Relaxed structures: TlI

Biaxial strain was applied to a sheet of TlI in its plane. Positive strain is tensile. Only the atoms relaxed in the strained cells.

A sheet of TlI, relaxed in PBE (Quantum ESPRESSO):
4
Lattice="5.008 0 0 0 5.008 0 0 0 16.692" pbc="T T F"
I 1.252 0 6.68
Tl 3.756 2.504 6.673
Tl 1.252 0 10.019
I 3.756 2.504 10.012

A sheet of TlI, relaxed in LDA (CP2K):
4
Lattice="4.7792 0 0 0 4.7792 0 0 0 16.692" pbc="T T F"
Tl 3.584 2.39 6.643
I 1.195 0 6.835
I 3.584 2.39 9.857
Tl 1.195 0 10.049

A sheet of TlI, +0.5% biaxial strain in its plane, relaxed in PBE (Quantum ESPRESSO):
4
Lattice="5.0332 0 0 0 5.0332 0 0 0 16.692" pbc="T T F"
I 1.258 0 6.681
Tl 3.775 2.517 6.679
Tl 1.258 0 10.013
I 3.775 2.517 10.011

A sheet of TlI, +0.5% biaxial strain in its plane, relaxed in PBEsol (VASP):
4
Lattice="4.873 0 0 0 4.873 0 0 0 16.692" pbc="T T F"
Tl 3.655 2.436 6.667
I 1.218 0 6.788
I 3.655 2.436 9.904
Tl 1.218 0 10.025

A sheet of TlI, +0.5% biaxial strain in its plane, relaxed in r2SCAN (VASP):
4
Lattice="4.989 0 0 0 4.989 0 0 0 16.692" pbc="T T F"
Tl 3.742 2.495 6.618
I 1.247 0 6.788
I 3.742 2.495 9.904
Tl 1.247 0 10.074

A sheet of TlI, +0.5% biaxial strain in its plane, relaxed in LDA (CP2K):
4
Lattice="4.8027 0 0 0 4.8027 0 0 0 16.692" pbc="T T F"
Tl 3.602 2.401 6.658
I 1.201 0 6.823
I 3.602 2.401 9.869
Tl 1.201 0 10.034

A sheet of TlI, +1% biaxial strain in its plane, relaxed in PBE (Quantum ESPRESSO):
4
Lattice="5.0582 0 0 0 5.0582 0 0 0 16.692" pbc="T T F"
I 1.265 0 6.683
Tl 3.794 2.529 6.684
Tl 1.265 0 10.008
I 3.794 2.529 10.009

A sheet of TlI, +1% biaxial strain in its plane, relaxed in PBEsol (VASP):
4
Lattice="4.8972 0 0 0 4.8972 0 0 0 16.692" pbc="T T F"
Tl 3.673 2.449 6.677
I 1.224 0 6.782
I 3.673 2.449 9.91
Tl 1.224 0 10.015

A sheet of TlI, +1% biaxial strain in its plane, relaxed in r2SCAN (VASP):
4
Lattice="5.0138 0 0 0 5.0138 0 0 0 16.692" pbc="T T F"
Tl 3.76 2.507 6.631
I 1.253 0 6.781
I 3.76 2.507 9.911
Tl 1.253 0 10.061

A sheet of TlI, +1% biaxial strain in its plane, relaxed in LDA (CP2K):
4
Lattice="4.8266 0 0 0 4.8266 0 0 0 16.692" pbc="T T F"
Tl 3.62 2.413 6.672
I 1.207 0 6.814
I 3.62 2.413 9.878
Tl 1.207 0 10.02

A sheet of TlI, +2% biaxial strain in its plane, relaxed in PBE (Quantum ESPRESSO):
4
Lattice="5.1083 0 0 0 5.1083 0 0 0 16.692" pbc="T T F"
I 1.277 0 6.688
Tl 3.831 2.554 6.694
Tl 1.277 0 9.998
I 3.831 2.554 10.004

A sheet of TlI, +2% biaxial strain in its plane, relaxed in PBEsol (VASP):
4
Lattice="4.9457 0 0 0 4.9457 0 0 0 16.692" pbc="T T F"
Tl 3.709 2.473 6.694
I 1.236 0 6.774
I 3.709 2.473 9.918
Tl 1.236 0 9.998

A sheet of TlI, +2% biaxial strain in its plane, relaxed in r2SCAN (VASP):
4
Lattice="5.0635 0 0 0 5.0635 0 0 0 16.692" pbc="T T F"
Tl 3.798 2.532 6.649
I 1.266 0 6.774
I 3.798 2.532 9.918
Tl 1.266 0 10.043

A sheet of TlI, +2% biaxial strain in its plane, relaxed in LDA (CP2K):
4
Lattice="4.8744 0 0 0 4.8744 0 0 0 16.692" pbc="T T F"
Tl 3.656 2.437 6.693
I 1.219 0 6.801
I 3.656 2.437 9.891
Tl 1.219 0 9.999
